Relaxed structures from a DFT study of P on O's site in HfO2 (Pca21)

They can include metastable forms and reference structures, such as a clean host or a free molecule. Learned potentials proposed many of the starting structures, and made any amorphous part.

A periodic cell (Hf64O127P, charge +7), relaxed in r2SCAN:
192
Lattice="0 10.0601 10.1175 0 10.0601 -10.1175 -10.4923 10.0601 0" pbc="T T T"
O -0.187 10.048 -8.761
O -3.809 14.898 -8.837
O -6.48 15.293 -8.83
O -1.515 12.072 -8.464
O -7.193 17.953 -8.376
Hf -5.487 13.958 -7.562
Hf -8.056 16.238 -7.626
Hf -3.172 11.229 -7.457
P -0.354 11.224 -7.53
Hf -0.113 8.49 -7.273
O -1.463 10.241 -6.781
O -9.632 20.431 -6.657
O -0.573 12.435 -6.335
O -4.101 14.92 -6.3
O -1.432 15.056 -6.343
O -6.734 15.297 -6.3
O -6.756 20.16 -6.211
O -8.888 17.614 -6.053
O -3.407 12.309 -5.781
O -5.995 12.928 -5.798
O -3.344 17.241 -5.763
O -6.043 17.857 -5.796
O -0.927 7.838 -5.587
O -8.644 22.411 -5.537
Hf -5.173 11.291 -4.966
Hf -7.722 13.903 -5.049
Hf -2.584 13.98 -5.004
Hf -10.374 16.207 -5
Hf -5.109 16.261 -5.023
Hf -7.655 18.819 -4.885
Hf -2.709 8.633 -4.748
Hf -10.39 21.48 -4.641
O -1.245 10.09 -3.9
O -9.07 20.032 -3.906
O -1.244 5.235 -3.783
O -6.463 10.246 -3.754
O -9.109 14.908 -3.79
O -3.83 14.917 -3.765
O -6.473 15.263 -3.775
O -1.25 15.255 -3.79
O -3.813 19.93 -3.778
O -9.087 24.972 -3.76
O -3.872 9.981 -3.724
O -6.425 20.255 -3.726
O -1.613 12.695 -3.637
O -4.443 12.344 -3.271
O -7.131 12.88 -3.288
O -9.696 17.33 -3.346
O -4.517 17.272 -3.253
O -1.871 17.939 -3.259
O -7.098 22.97 -3.267
O -7.112 17.89 -3.203
O -1.888 7.834 -3.086
O -9.692 22.338 -3.014
Hf -0.185 3.872 -2.553
Hf -2.827 6.166 -2.491
Hf -5.403 8.924 -2.525
Hf -0.151 8.862 -2.503
Hf -8.022 11.245 -2.515
Hf -2.788 11.26 -2.5
Hf -5.426 13.937 -2.49
Hf -0.172 13.989 -2.456
Hf -8.059 16.23 -2.48
Hf -2.789 16.294 -2.514
Hf -5.355 18.932 -2.461
Hf -7.947 21.295 -2.464
O -1.439 5.265 -1.266
O -4.015 9.893 -1.252
O -6.627 10.251 -1.251
O -1.392 10.252 -1.311
O -9.313 14.932 -1.259
O -4.042 14.931 -1.26
O -6.663 15.294 -1.26
O -1.428 15.255 -1.267
O -9.242 19.92 -1.309
O -3.998 19.935 -1.245
O -6.621 20.302 -1.222
O -9.271 24.944 -1.249
O -0.761 2.947 -0.773
O -5.954 7.871 -0.753
O -8.604 12.292 -0.751
O -3.358 12.26 -0.767
O -0.762 12.886 -0.776
O -0.734 17.901 -0.761
O -3.349 22.328 -0.756
O -8.577 27.317 -0.755
O -3.391 7.212 -0.735
O -0.696 7.906 -0.706
O -5.981 12.917 -0.735
O -8.604 17.267 -0.712
O -3.334 17.293 -0.736
O -5.961 17.95 -0.698
O -5.967 22.95 -0.74
O -8.544 22.251 -0.65
Hf -10.336 11.363 -0.202
Hf -2.523 3.917 -0.107
Hf -7.595 8.807 -0.053
Hf -2.467 8.895 -0.008
Hf -5.104 11.235 0.021
Hf -2.463 13.898 0.034
Hf -7.685 13.96 -0.025
Hf -10.339 16.3 0.021
Hf -5.088 16.277 0.004
Hf -2.43 18.852 0.032
Hf -7.701 18.953 0.017
Hf -10.319 21.283 -0.004
Hf -5.077 21.276 -0.016
Hf -7.7 23.944 0.026
Hf -10.326 26.292 -0.019
Hf -5.076 6.198 0.051
O -1.239 5.041 1.25
O -3.903 9.845 1.273
O -1.252 10.232 1.251
O -6.608 10.297 1.325
O -9.069 14.895 1.282
O -3.851 14.9 1.259
O -6.463 15.337 1.264
O -1.204 15.26 1.264
O -9.103 19.912 1.266
O -3.79 19.925 1.28
O -6.432 20.314 1.297
O -9.082 24.943 1.273
O -7.161 13.018 1.741
O -4.53 22.415 1.718
O -9.73 27.325 1.659
O -4.572 7.191 1.848
O -1.922 7.824 1.756
O -9.651 12.161 1.841
O -4.557 12.242 1.769
O -1.938 12.905 1.821
O -9.815 17.213 1.844
O -4.518 17.287 1.77
O -1.838 17.931 1.821
O -7.193 17.96 1.814
O -9.816 22.283 1.8
O -7.172 22.975 1.833
Hf -0.045 4.023 2.515
Hf -5.485 8.879 2.546
Hf -0.2 8.888 2.527
Hf -2.834 11.22 2.536
Hf -5.405 13.952 2.474
Hf -2.811 16.234 2.507
Hf -8.071 21.288 2.547
Hf -2.833 6.229 2.569
Hf -0.187 13.891 2.554
Hf -8.023 16.306 2.562
Hf -5.469 18.901 2.561
Hf -7.723 11.567 2.94
O -4.109 9.852 3.811
O -1.462 10.221 3.808
O -9.309 14.933 3.835
O -4.071 14.854 3.797
O -6.654 15.23 3.809
O -1.45 15.275 3.802
O -9.333 19.919 3.824
O -6.732 20.306 3.84
O -9.309 25.059 3.802
O -4.159 19.954 3.887
O -6.164 12.671 4.091
O -3.416 17.232 4.224
O -0.759 7.821 4.289
O -3.397 12.232 4.331
O -6.022 17.901 4.302
O -8.633 22.317 4.336
O -0.738 12.916 4.364
O -8.592 17.256 4.365
Hf -5.095 16.239 5.019
Hf -2.459 8.87 5.084
Hf -5.059 11.191 5.112
Hf -2.488 13.892 5.062
Hf -10.328 16.321 5.123
Hf -7.726 18.944 5.086
Hf -10.347 21.289 5.087
Hf -7.683 14.006 5.166
O -3.866 14.932 6.337
O -1.2 10.238 6.378
O -6.428 15.296 6.357
O -9.067 19.932 6.385
O -4.354 17.473 6.627
O -4.518 12.239 6.839
O -1.927 12.931 6.867
O -9.764 17.277 6.87
O -7.101 17.932 6.885
O -9.799 22.279 6.925
Hf -0.152 8.875 7.632
Hf -2.784 11.236 7.603
Hf -5.412 13.893 7.619
Hf -8.007 16.278 7.623
O -4.036 14.907 8.87
O -6.642 15.269 8.879
O -1.399 10.273 8.97
O -9.236 19.917 8.994

A periodic cell (Hf64O127P, charge +6, atomic moments summing to 0.6 μB), relaxed in r2SCAN:
192
Lattice="0 10.0601 10.1175 0 10.0601 -10.1175 -10.4923 10.0601 0" pbc="T T T"
O -0.537 10.14 -8.769
O -3.821 14.89 -8.841
O -6.489 15.316 -8.844
O -1.699 12.254 -8.32
O -7.181 17.971 -8.349
Hf -5.509 13.989 -7.573
Hf -8.063 16.275 -7.632
P -0.539 11.297 -7.512
Hf -3.297 11.252 -7.44
Hf -0.167 8.534 -7.328
O -1.598 10.313 -6.701
O -9.787 20.455 -6.71
O -0.606 12.496 -6.281
O -4.107 14.928 -6.307
O -1.443 15.094 -6.345
O -6.74 15.323 -6.305
O -6.806 20.195 -6.251
O -8.882 17.624 -6.047
O -6.018 12.939 -5.812
O -3.357 17.255 -5.779
O -6.023 17.881 -5.786
O -3.465 12.321 -5.745
O -8.596 22.337 -5.65
O -0.917 7.873 -5.619
Hf -7.733 13.918 -5.058
Hf -2.579 13.98 -5.017
Hf -10.38 16.23 -5.008
Hf -5.111 16.266 -5.028
Hf -5.216 11.311 -4.93
Hf -7.643 18.835 -4.911
Hf -2.702 8.682 -4.79
Hf -10.361 21.481 -4.674
O -1.237 10.117 -3.898
O -9.073 20.024 -3.929
O -1.241 5.24 -3.783
O -9.113 14.913 -3.794
O -3.836 14.911 -3.771
O -6.479 15.267 -3.777
O -1.256 15.262 -3.799
O -3.82 19.929 -3.774
O -9.091 24.957 -3.781
O -3.873 9.984 -3.721
O -6.481 10.23 -3.741
O -6.425 20.265 -3.743
O -1.637 12.714 -3.617
O -7.126 12.87 -3.307
O -9.718 17.324 -3.335
O -1.892 17.94 -3.269
O -7.116 22.968 -3.266
O -4.471 12.333 -3.234
O -4.528 17.262 -3.249
O -7.124 17.899 -3.212
O -1.909 7.85 -3.126
O -9.686 22.348 -3.051
Hf -0.19 3.864 -2.542
Hf -2.83 6.169 -2.505
Hf -5.422 8.903 -2.5
Hf -0.163 8.868 -2.52
Hf -8.026 11.236 -2.53
Hf -2.783 11.267 -2.508
Hf -5.434 13.947 -2.483
Hf -0.171 13.998 -2.477
Hf -8.065 16.235 -2.487
Hf -2.797 16.297 -2.51
Hf -5.359 18.935 -2.477
Hf -7.95 21.295 -2.481
O -1.445 5.243 -1.272
O -4.016 9.894 -1.254
O -1.394 10.256 -1.314
O -9.315 14.93 -1.262
O -4.046 14.942 -1.262
O -6.673 15.294 -1.259
O -1.424 15.265 -1.274
O -9.25 19.924 -1.326
O -9.27 24.952 -1.259
O -6.648 10.267 -1.238
O -4.008 19.937 -1.249
O -6.627 20.301 -1.235
O -8.59 12.292 -0.765
O -3.339 12.27 -0.768
O -0.748 12.898 -0.783
O -0.743 17.92 -0.759
O -5.982 22.957 -0.754
O -8.57 27.329 -0.754
O -0.75 2.915 -0.746
O -3.383 7.215 -0.748
O -5.955 7.896 -0.726
O -0.706 7.9 -0.73
O -5.973 12.928 -0.719
O -8.608 17.27 -0.719
O -3.336 17.303 -0.726
O -5.964 17.951 -0.701
O -8.547 22.257 -0.665
O -3.36 22.317 -0.75
Hf -10.296 11.314 -0.204
Hf -2.526 3.898 -0.096
Hf -5.085 6.213 0.022
Hf -7.654 8.867 -0.01
Hf -2.467 8.9 -0.013
Hf -5.077 11.238 0.013
Hf -2.458 13.913 0.032
Hf -7.687 13.954 -0.016
Hf -10.344 16.3 0.006
Hf -5.093 16.277 0.015
Hf -2.439 18.891 0.027
Hf -7.711 18.955 0.005
Hf -10.32 21.291 -0.013
Hf -5.103 21.282 -0.034
Hf -7.708 23.958 0.018
Hf -10.32 26.311 -0.035
O -1.255 5.083 1.241
O -1.235 10.239 1.243
O -3.85 9.857 1.272
O -6.458 10.287 1.321
O -9.084 14.893 1.273
O -3.852 14.903 1.257
O -6.471 15.306 1.264
O -1.206 15.282 1.259
O -9.106 19.917 1.253
O -3.835 19.925 1.284
O -6.459 20.321 1.292
O -9.091 24.97 1.266
O -9.74 27.361 1.649
O -4.614 22.428 1.699
O -4.565 7.193 1.825
O -1.923 7.832 1.752
O -9.826 12.185 1.804
O -4.546 12.254 1.774
O -1.93 12.919 1.812
O -7.212 12.974 1.777
O -9.827 17.216 1.828
O -4.545 17.278 1.785
O -1.875 17.941 1.82
O -7.208 17.95 1.798
O -9.822 22.297 1.788
O -7.202 23.003 1.83
Hf -0.077 4.047 2.506
Hf -5.448 8.883 2.544
Hf -0.202 8.889 2.522
Hf -2.823 11.231 2.538
Hf -5.423 13.924 2.509
Hf -0.187 13.91 2.543
Hf -2.831 16.232 2.511
Hf -8.083 21.299 2.538
Hf -2.839 6.23 2.551
Hf -8.038 16.295 2.554
Hf -5.501 18.895 2.557
Hf -7.881 11.357 2.676
O -4.117 9.878 3.811
O -1.46 10.226 3.795
O -9.32 14.928 3.823
O -4.067 14.876 3.787
O -6.678 15.252 3.795
O -1.45 15.292 3.8
O -9.349 19.935 3.806
O -6.765 20.31 3.839
O -9.312 25.077 3.799
O -4.232 19.959 3.908
O -6.029 12.81 4.221
O -3.421 17.25 4.237
O -0.766 7.832 4.293
O -3.359 12.231 4.342
O -8.612 17.266 4.344
O -6.041 17.899 4.297
O -8.643 22.332 4.327
O -0.731 12.934 4.354
Hf -5.114 16.241 5.024
Hf -2.475 8.887 5.07
Hf -5.079 11.233 5.099
Hf -7.678 13.934 5.102
Hf -2.484 13.9 5.061
Hf -10.329 16.313 5.112
Hf -7.741 18.941 5.081
Hf -10.352 21.299 5.074
O -3.867 14.93 6.327
O -6.441 15.285 6.338
O -1.213 10.245 6.354
O -9.087 19.935 6.36
O -4.397 17.449 6.655
O -4.523 12.241 6.852
O -1.927 12.935 6.871
O -9.773 17.269 6.864
O -7.117 17.925 6.873
O -9.799 22.282 6.916
Hf -0.175 8.873 7.606
Hf -2.793 11.238 7.593
Hf -5.425 13.905 7.6
Hf -8.012 16.267 7.607
O -1.405 10.272 8.93
O -4.039 14.903 8.86
O -6.646 15.277 8.867
O -9.255 19.9 8.933

A periodic cell (Hf32O63P, charge +1), relaxed in r2SCAN:
96
Lattice="10.4923 0 0 5.2462 -10.0601 0 5.2462 0 -10.1175" pbc="T T T"
Hf 15.881 -3.883 -10.1
O 14.57 -9.891 -8.856
O 19.792 -9.807 -8.9
O 11.885 -5.086 -8.869
O 9.183 -4.653 -8.865
O 6.632 -0.312 -8.926
O 11.933 -0.146 -8.863
O 17.147 -5.21 -8.827
O 14.501 -5.003 -8.831
O 13.166 -7.387 -8.387
O 16.368 -7.852 -8.305
P 11.419 -7.71 -8.259
O 8.618 -7.118 -8.278
O 5.88 -2.892 -8.274
O 11.185 -2.834 -8.301
O 13.816 -2.163 -8.338
O 8.531 -2.053 -8.205
Hf 18.2 -8.837 -7.608
Hf 12.959 -3.831 -7.562
Hf 7.63 -3.75 -7.576
Hf 10.392 -1.183 -7.554
Hf 5.049 -1.14 -7.63
Hf 13.041 -9.284 -7.52
Hf 15.656 -6.129 -7.507
Hf 10.155 -5.819 -7.492
O 9.117 -9.819 -6.376
O 11.761 -0.15 -6.351
O 6.439 -5.168 -6.299
O 11.688 -5.15 -6.291
O 14.314 -4.841 -6.316
O 6.496 -0.295 -6.324
O 14.427 -9.935 -6.243
O 8.988 -4.714 -6.228
O 7.16 -7.841 -5.81
O 15.02 -7.212 -5.84
O 12.412 -2.815 -5.779
O 4.524 -2.153 -5.811
O 9.781 -7.094 -5.706
O 7.142 -2.849 -5.725
O 9.826 -2.169 -5.727
O 12.518 -8.003 -5.62
Hf 15.925 -8.882 -5.062
Hf 10.703 -8.813 -5.115
Hf 13.317 -1.138 -5.079
Hf 8.034 -6.194 -4.995
Hf 13.277 -6.232 -5.043
Hf 5.389 -3.808 -5.021
Hf 10.689 -3.816 -4.965
Hf 8.058 -1.213 -4.989
O 14.536 -9.866 -3.778
O 9.301 -9.846 -3.843
O 6.651 -5.197 -3.781
O 11.928 -5.217 -3.764
O 14.529 -4.842 -3.789
O 6.655 -0.186 -3.796
O 11.905 -0.187 -3.843
O 9.298 -4.833 -3.744
O 5.959 -7.882 -3.301
O 13.828 -7.193 -3.256
O 3.338 -2.16 -3.257
O 11.174 -7.884 -3.229
O 8.565 -7.179 -3.221
O 11.226 -2.86 -3.201
O 5.95 -2.839 -3.231
O 8.593 -2.192 -3.234
Hf 7.722 -8.902 -2.584
Hf 12.933 -8.873 -2.56
Hf 5.083 -1.131 -2.552
Hf 5.063 -6.217 -2.541
Hf 10.32 -6.203 -2.497
Hf 7.693 -3.861 -2.52
Hf 12.969 -3.855 -2.506
Hf 10.325 -1.181 -2.542
O 9.089 -9.852 -1.287
O 14.304 -9.906 -1.31
O 6.446 -5.222 -1.268
O 3.848 -4.849 -1.258
O 1.257 -0.243 -1.344
O 6.455 -0.173 -1.275
O 11.694 -5.22 -1.24
O 9.06 -4.819 -1.238
O 7.12 -7.892 -0.861
O 4.483 -7.241 -0.799
O 12.386 -7.865 -0.715
O 9.724 -7.194 -0.669
O 1.926 -2.894 -0.666
O 7.154 -2.838 -0.733
O 4.539 -2.153 -0.727
O 9.8 -2.167 -0.705
Hf 5.409 -8.948 -0.195
Hf 7.941 -6.194 -0.069
Hf 10.664 -8.873 -0.015
Hf 13.284 -6.187 -0.001
Hf 5.424 -3.822 -0.024
Hf 2.812 -1.195 -0.042
Hf 8.029 -1.16 -0.019

A periodic cell (Hf64O127P, charge +1), relaxed in r2SCAN:
192
Lattice="0 10.0601 10.1175 0 10.0601 -10.1175 -10.4923 10.0601 0" pbc="T T T"
O -1.175 10.301 -8.9
O -3.851 14.892 -8.851
O -6.458 15.294 -8.852
O -9.076 19.802 -8.905
O -1.841 12.986 -8.27
O -7.164 17.969 -8.251
Hf -0.171 8.887 -7.621
Hf -2.764 11.268 -7.595
Hf -5.416 13.926 -7.582
Hf -8.042 16.255 -7.574
O -1.361 10.283 -6.359
O -4.049 14.919 -6.31
O -6.664 15.259 -6.322
O -9.228 19.807 -6.31
O -6.564 20.212 -6.211
O -0.704 7.889 -5.8
O -3.304 12.242 -5.769
O -5.941 12.913 -5.78
O -3.38 17.322 -5.799
O -5.954 17.895 -5.758
O -0.706 13.024 -5.687
O -8.549 17.211 -5.725
O -8.463 22.181 -5.618
Hf -2.415 8.918 -5.067
Hf -5.056 11.244 -5.063
Hf -7.695 13.913 -5.059
Hf -10.319 16.27 -5.061
Hf -10.28 21.357 -5.094
Hf -2.466 13.917 -4.993
Hf -5.074 16.245 -5.023
Hf -7.684 18.869 -4.964
O -1.198 5.223 -3.791
O -3.821 9.877 -3.799
O -6.437 10.247 -3.804
O -1.196 10.279 -3.823
O -9.079 14.894 -3.795
O -3.836 14.911 -3.755
O -6.459 15.273 -3.777
O -9.082 19.93 -3.789
O -3.818 19.946 -3.785
O -9.058 24.968 -3.777
O -1.197 15.286 -3.747
O -6.439 20.299 -3.745
O -1.906 7.902 -3.259
O -7.155 12.915 -3.261
O -1.913 17.927 -3.266
O -4.545 12.24 -3.241
O -1.939 12.939 -3.195
O -9.785 17.275 -3.249
O -4.533 17.271 -3.231
O -7.15 17.936 -3.197
O -9.795 22.295 -3.232
O -7.14 22.987 -3.226
Hf -0.174 3.838 -2.552
Hf -8.022 11.215 -2.583
Hf -2.769 6.218 -2.52
Hf -5.404 8.894 -2.528
Hf -0.167 8.922 -2.545
Hf -2.794 11.236 -2.523
Hf -5.435 13.909 -2.498
Hf -0.167 13.916 -2.505
Hf -8.058 16.256 -2.531
Hf -2.801 16.268 -2.494
Hf -5.398 18.947 -2.486
Hf -8.04 21.294 -2.532
O -1.394 5.211 -1.261
O -4.03 9.872 -1.263
O -6.649 10.247 -1.263
O -1.413 10.268 -1.28
O -9.299 14.9 -1.269
O -6.688 15.293 -1.252
O -9.279 19.942 -1.272
O -4.036 19.947 -1.252
O -9.278 24.962 -1.259
O -4.062 14.902 -1.229
O -1.421 15.285 -1.241
O -6.66 20.314 -1.244
O -8.617 12.23 -0.865
O -0.762 2.798 -0.819
O -3.313 7.204 -0.708
O -5.933 7.869 -0.728
O -0.713 7.926 -0.716
O -3.359 12.241 -0.702
O -6.025 12.911 -0.688
O -0.71 12.928 -0.692
O -8.587 17.282 -0.732
O -3.345 17.262 -0.694
O -5.943 17.943 -0.691
O -0.697 17.944 -0.72
O -8.568 22.301 -0.722
O -3.322 22.299 -0.711
O -5.933 22.985 -0.71
O -8.55 27.286 -0.691
Hf -10.323 11.155 -0.201
Hf -7.799 13.931 -0.067
Hf -2.439 3.86 0
Hf -5.065 6.174 -0.021
Hf -7.665 8.838 -0.024
Hf -2.451 8.91 0.004
Hf -5.086 11.241 -0.007
Hf -2.451 13.922 0.012
Hf -5.097 16.245 0.039
Hf -10.315 16.323 -0.011
Hf -2.456 18.946 -0.006
Hf -7.69 18.956 0.002
Hf -10.309 21.302 -0.002
Hf -5.069 21.306 0.019
Hf -7.691 23.974 0.007
Hf -10.316 26.316 0.015
O -1.209 10.277 1.249
O -1.306 5.379 1.252
O -3.835 9.903 1.269
O -6.418 10.199 1.292
O -3.804 14.924 1.297
O -9.091 15.047 1.251
O -6.461 15.094 1.281
O -1.203 15.286 1.276
O -9.065 19.943 1.254
O -3.806 19.94 1.269
O -6.437 20.3 1.275
O -9.07 24.95 1.266
O -7.826 12.722 1.726
O -4.558 7.197 1.777
O -4.667 12.257 1.812
P -9.564 12.42 1.844
O -1.951 12.932 1.823
O -4.55 17.247 1.832
O -9.812 17.303 1.838
O -7.141 17.918 1.794
O -1.915 17.979 1.8
O -9.786 22.297 1.812
O -4.503 22.307 1.818
O -7.143 22.973 1.8
O -9.797 27.29 1.845
O -1.958 7.957 1.853
Hf -2.866 6.271 2.53
Hf -0.183 8.925 2.531
Hf -2.81 11.249 2.533
Hf -0.167 13.92 2.531
Hf -2.764 16.3 2.544
Hf -5.393 18.96 2.537
Hf -8.035 21.3 2.528
Hf -0.337 4.235 2.645
Hf -5.364 8.839 2.575
Hf -7.931 10.84 2.627
Hf -5.319 13.983 2.619
Hf -8.039 16.295 2.567
O -4.019 9.895 3.806
O -1.427 10.284 3.777
O -4.017 14.944 3.816
O -9.3 14.969 3.835
O -6.657 15.273 3.8
O -1.414 15.287 3.799
O -9.276 19.947 3.77
O -4.002 19.954 3.783
O -6.643 20.312 3.787
O -9.291 24.954 3.792
O -1.506 5.362 3.897
O -3.359 12.275 4.314
O -5.965 12.897 4.289
O -0.707 12.926 4.332
O -3.319 17.291 4.347
O -5.938 17.959 4.338
O -8.565 22.294 4.331
O -0.687 7.941 4.378
O -8.568 17.29 4.361
Hf -10.319 21.298 5.038
Hf -2.447 8.906 5.055
Hf -5.062 11.234 5.092
Hf -7.696 13.888 5.09
Hf -2.432 13.925 5.067
Hf -10.317 16.326 5.142
Hf -5.063 16.302 5.096
Hf -7.681 18.964 5.057
O -1.208 10.255 6.302
O -3.812 14.918 6.326
O -6.436 15.273 6.325
O -9.081 19.923 6.28
O -1.916 12.913 6.833
O -9.787 22.277 6.83
O -4.528 12.246 6.866
O -9.762 17.259 6.907
O -4.528 17.267 6.887
O -7.15 17.946 6.871
Hf -0.19 8.871 7.552
Hf -2.794 11.251 7.588
Hf -5.401 13.923 7.599
Hf -8.012 16.251 7.601
O -1.431 10.199 8.797
O -4.008 14.896 8.85
O -9.24 19.863 8.775
O -6.638 15.272 8.852

A periodic cell (Hf32O63P, charge +3), relaxed in r2SCAN:
96
Lattice="10.4923 0 0 5.2462 -10.0601 0 5.2462 0 -10.1175" pbc="T T T"
Hf 10.651 -3.872 -10.116
O 11.878 -10.004 -8.917
O 14.576 -9.886 -8.828
O 11.87 -5.281 -8.796
O 17.15 -5.251 -8.847
O 9.226 -4.861 -8.84
O 14.514 -4.828 -8.848
O 11.933 -0.213 -8.845
O 19.845 -9.746 -8.717
P 10.216 -8.374 -8.321
O 16.493 -7.853 -8.296
O 13.754 -7.233 -8.32
O 11.185 -2.913 -8.294
O 5.949 -2.843 -8.33
O 8.542 -2.134 -8.278
O 13.83 -2.107 -8.319
O 8.845 -7.374 -8.242
Hf 15.541 -6.185 -7.571
Hf 7.653 -3.832 -7.603
Hf 12.976 -3.817 -7.575
Hf 10.32 -1.227 -7.572
Hf 13.071 -8.957 -7.52
Hf 18.006 -8.965 -7.453
Hf 5.096 -1.248 -7.495
Hf 10.32 -5.891 -7.395
O 9.049 -9.873 -6.277
O 14.337 -9.89 -6.288
O 6.462 -5.226 -6.331
O 11.74 -5.112 -6.253
O 14.329 -4.841 -6.321
O 9.088 -4.744 -6.311
O 6.501 -0.224 -6.325
O 11.64 -0.166 -6.309
O 12.388 -7.842 -5.861
O 15.023 -7.215 -5.79
O 7.147 -2.868 -5.792
O 12.416 -2.8 -5.797
O 4.547 -2.192 -5.78
O 7.139 -7.881 -5.705
O 9.8 -7.077 -5.701
O 9.794 -2.155 -5.745
Hf 10.675 -8.85 -5.103
Hf 15.87 -8.879 -4.975
Hf 8.042 -6.187 -5.018
Hf 13.291 -6.193 -5.035
Hf 5.427 -3.876 -5.04
Hf 10.688 -3.784 -4.969
Hf 8.025 -1.205 -5.031
Hf 13.3 -1.179 -5.006
O 9.328 -9.865 -3.792
O 14.514 -9.896 -3.778
O 6.648 -5.24 -3.782
O 11.924 -5.2 -3.767
O 9.28 -4.828 -3.784
O 14.528 -4.832 -3.793
O 6.66 -0.171 -3.807
O 11.921 -0.172 -3.836
O 11.221 -7.87 -3.283
O 8.583 -7.189 -3.251
O 13.847 -7.22 -3.296
O 5.977 -2.86 -3.255
O 11.241 -2.85 -3.221
O 3.357 -2.159 -3.236
O 8.588 -2.204 -3.244
O 5.922 -7.971 -3.095
Hf 7.809 -8.925 -2.595
Hf 10.315 -1.21 -2.551
Hf 12.93 -8.88 -2.544
Hf 5.075 -6.178 -2.542
Hf 10.338 -6.203 -2.536
Hf 7.702 -3.882 -2.523
Hf 12.977 -3.839 -2.51
Hf 5.111 -1.173 -2.527
O 1.342 -0.327 -1.371
O 9.13 -9.853 -1.253
O 14.339 -9.902 -1.283
O 11.734 -5.23 -1.264
O 3.853 -4.825 -1.268
O 9.102 -4.831 -1.262
O 6.485 -0.193 -1.264
O 6.465 -5.218 -1.244
O 7.217 -7.869 -0.789
O 4.483 -7.166 -0.8
O 12.422 -7.886 -0.717
O 9.81 -7.189 -0.706
O 1.944 -2.894 -0.666
O 7.153 -2.867 -0.708
O 4.543 -2.171 -0.704
O 9.79 -2.167 -0.719
Hf 5.513 -8.862 -0.486
Hf 13.255 -6.157 -0.072
Hf 10.683 -8.888 -0.003
Hf 8.064 -6.188 -0.003
Hf 10.67 -3.86 -0.02
Hf 2.821 -1.168 -0.005
Hf 8.019 -1.225 -0.038

A periodic cell (Hf32O63P, charge +3), relaxed in r2SCAN:
96
Lattice="10.4923 0 0 5.2462 -10.0601 0 5.2462 0 -10.1175" pbc="T T T"
Hf 13.312 -6.244 -10.102
Hf 10.694 -3.889 -10.095
Hf 15.883 -3.847 -10.113
Hf 8.131 -1.236 -10.115
O 19.775 -9.964 -8.927
O 14.577 -9.904 -8.852
P 10.183 -7.459 -8.892
O 11.89 -0.27 -8.859
O 6.679 -0.152 -8.882
O 17.123 -5.252 -8.823
O 11.971 -5.179 -8.792
O 14.554 -4.884 -8.832
O 9.18 -4.769 -8.845
O 8.61 -7.367 -8.403
O 16.468 -7.896 -8.325
O 13.76 -7.253 -8.313
O 5.925 -2.848 -8.317
O 13.815 -2.175 -8.33
O 11.142 -2.985 -8.19
O 8.569 -2.126 -8.234
Hf 13.072 -8.986 -7.557
Hf 18.106 -9.005 -7.562
Hf 15.568 -6.222 -7.55
Hf 7.626 -3.805 -7.595
Hf 5.076 -1.174 -7.576
Hf 10.347 -1.226 -7.553
Hf 13.041 -3.817 -7.531
Hf 10.376 -5.633 -7.351
O 9.1 -9.837 -6.354
O 6.459 -0.13 -6.365
O 14.352 -9.881 -6.331
O 6.465 -5.21 -6.316
O 14.355 -4.859 -6.291
O 11.704 -0.173 -6.322
O 11.813 -5.073 -6.155
O 9.031 -4.653 -6.231
O 12.393 -7.823 -5.907
O 9.82 -7.084 -5.907
O 7.179 -7.868 -5.801
O 7.127 -2.807 -5.798
O 4.54 -2.171 -5.807
O 15.034 -7.217 -5.748
O 12.431 -2.772 -5.747
O 9.834 -2.099 -5.674
Hf 10.671 -8.814 -5.109
Hf 8.059 -6.197 -5.054
Hf 5.436 -3.837 -5.052
Hf 8.03 -1.174 -5.054
Hf 15.942 -8.874 -5.022
Hf 13.315 -6.208 -4.997
Hf 13.335 -1.142 -5.031
Hf 10.723 -3.728 -4.893
O 9.329 -9.851 -3.809
O 14.518 -9.857 -3.835
O 6.684 -5.24 -3.775
O 9.325 -4.851 -3.76
O 14.585 -4.837 -3.775
O 6.658 -0.172 -3.829
O 11.928 -0.164 -3.818
O 11.978 -5.192 -3.709
O 11.263 -7.834 -3.345
O 8.621 -7.23 -3.303
O 8.607 -2.205 -3.268
O 5.981 -7.92 -3.176
O 13.896 -7.201 -3.184
O 5.996 -2.866 -3.242
O 3.376 -2.168 -3.242
O 11.273 -2.858 -3.146
Hf 12.942 -8.885 -2.567
Hf 5.156 -6.168 -2.576
Hf 5.12 -1.167 -2.55
Hf 10.315 -1.187 -2.616
Hf 7.781 -8.908 -2.534
Hf 10.346 -6.201 -2.527
Hf 7.726 -3.874 -2.509
Hf 13.028 -3.849 -2.47
O 14.373 -9.9 -1.358
O 1.38 -0.415 -1.371
O 9.153 -9.896 -1.264
O 3.873 -4.966 -1.254
O 6.512 -0.194 -1.282
O 6.471 -5.281 -1.224
O 11.688 -5.219 -1.237
O 9.087 -4.857 -1.242
O 12.428 -7.872 -0.763
O 7.14 -7.988 -0.681
O 9.775 -7.242 -0.749
O 7.174 -2.902 -0.695
O 4.577 -2.226 -0.725
O 9.821 -2.145 -0.74
O 1.997 -2.964 -0.607
O 4.605 -7.282 -0.399
Hf 5.494 -9.283 -0.202
Hf 10.681 -8.913 -0.013
Hf 13.14 -6.13 -0.033
Hf 8.042 -1.202 -0.033
